Relaxed structures: LiSnBr3

One point defect at a time was put into a sheet of LiSnBr3: Li vacancy; Sn vacancy. The perfect cell has 20 atoms. Its lattice was held, and the atoms relaxed.

A sheet of LiSnBr3, relaxed in r2SCAN (VASP):
20
Lattice="6.7126 4.2992 0 -6.7126 4.2992 0 0 0 21.2598" pbc="T T F"
Br -2.338 2.15 6.471
Br -2.338 6.449 6.471
Br -5.838 4.299 6.972
Br 0.875 4.299 6.972
Li -3.379 4.299 7.382
Li 3.334 4.299 7.382
Sn -0.482 2.15 8.487
Sn -0.482 6.449 8.487
Br -2.261 4.299 9.659
Br 4.452 4.299 9.659
Br 1.096 2.15 11.601
Br 1.096 6.449 11.601
Sn -3.838 4.299 12.773
Sn 2.874 4.299 12.773
Li -0.023 2.15 13.878
Li -0.023 6.449 13.878
Br -2.481 2.15 14.288
Br -2.481 6.449 14.288
Br -5.694 4.299 14.789
Br 1.018 4.299 14.789

A sheet of LiSnBr3, relaxed in PBEsol (VASP):
20
Lattice="6.7265 4.2622 0 -6.7265 4.2622 0 0 0 21.2598" pbc="T T F"
Br -2.342 2.131 6.556
Br -2.342 6.393 6.556
Br -5.85 4.262 7.129
Br 0.876 4.262 7.129
Li -3.373 4.262 7.46
Li 3.353 4.262 7.46
Sn -0.494 2.131 8.603
Sn -0.494 6.393 8.603
Br -2.267 4.262 9.763
Br 4.459 4.262 9.763
Br 1.096 2.131 11.497
Br 1.096 6.393 11.497
Sn -3.858 4.262 12.657
Sn 2.869 4.262 12.657
Li -0.01 2.131 13.799
Li -0.01 6.393 13.799
Br -2.487 2.131 14.131
Br -2.487 6.393 14.131
Br -5.705 4.262 14.704
Br 1.022 4.262 14.704

A neutral Li vacancy in a sheet of LiSnBr3, 20-atom cell, spin-polarized, relaxed in r2SCAN (VASP):
19
Lattice="6.7126 4.2992 0 -6.7126 4.2992 0 0 0 21.2598" pbc="T T F"
Br -2.488 2.164 6.498
Br -2.488 6.435 6.498
Br 0.751 4.299 6.87
Br -5.948 4.299 7.289
Li 3.221 4.299 7.279
Sn -0.654 2.152 8.366
Sn -0.654 6.447 8.366
Br 4.327 4.299 9.666
Br -2.04 4.299 10.675
Br 1.295 2.017 11.53
Br 1.295 6.581 11.53
Sn 2.954 4.299 12.602
Sn -3.769 4.299 12.714
Li 0.067 2.155 13.783
Li 0.067 6.443 13.783
Br -2.42 2.23 14.149
Br -2.42 6.369 14.149
Br 1.082 4.299 14.655
Br -5.731 4.299 14.77

A neutral Li vacancy in a sheet of LiSnBr3, 20-atom cell, spin-polarized, relaxed in PBEsol (VASP) (doubtful):
19
Lattice="6.7265 4.2622 0 -6.7265 4.2622 0 0 0 21.2598" pbc="T T F"
Br -2.466 2.147 6.74
Br -2.466 6.377 6.74
Br 0.858 4.262 7.114
Br -5.875 4.262 7.596
Li 3.346 4.262 7.595
Sn -0.588 2.188 8.58
Sn -0.588 6.336 8.58
Br 4.616 4.262 9.924
Br -1.967 4.262 10.407
Br 1.273 2.092 11.308
Br 1.273 6.433 11.308
Sn -3.828 4.262 12.55
Sn 2.888 4.262 12.576
Li -0.052 2.152 13.519
Li -0.052 6.373 13.519
Br -2.511 2.189 14.053
Br -2.511 6.335 14.053
Br -5.844 4.262 14.489
Br 0.916 4.262 14.518

A neutral Sn vacancy in a sheet of LiSnBr3, 20-atom cell, relaxed in r2SCAN (VASP):
19
Lattice="6.7126 4.2992 0 -6.7126 4.2992 0 0 0 21.2598" pbc="T T F"
Br -2.121 6.449 6.396
Br -2.071 2.15 6.638
Li 3.642 4.008 7.465
Li -3.071 4.59 7.465
Br 1.044 4.062 7.918
Br -5.668 4.536 7.918
Sn -0.485 2.15 8.699
Br -2 3.993 9.844
Br 4.712 4.606 9.844
Br 0.882 2.15 11.234
Br 0.985 6.449 11.369
Sn -4.016 4.23 12.487
Sn 2.696 4.369 12.487
Li -0.238 2.15 13.603
Li -0.238 6.449 13.607
Br -2.703 2.15 14.029
Br -2.671 6.449 14.017
Br -5.906 4.323 14.493
Br 0.807 4.276 14.493

A neutral Sn vacancy in a sheet of LiSnBr3, 20-atom cell, relaxed in PBEsol (VASP):
19
Lattice="6.7265 4.2622 0 -6.7265 4.2622 0 0 0 21.2598" pbc="T T F"
Br -2.188 6.393 6.644
Br -2.255 2.131 6.814
Li 3.552 3.976 7.69
Li -3.175 4.549 7.69
Br 0.931 4.054 7.823
Br -5.796 4.47 7.823
Sn -0.5 2.131 8.739
Br -1.961 3.962 10.017
Br 4.766 4.562 10.017
Br 1.047 2.131 11.107
Br 1.095 6.393 11.256
Sn -3.961 4.189 12.429
Sn 2.766 4.335 12.429
Li -0.199 2.131 13.416
Li -0.185 6.393 13.456
Br -2.625 6.393 13.926
Br -2.663 2.131 13.968
Br 0.811 4.232 14.382
Br -5.916 4.293 14.382
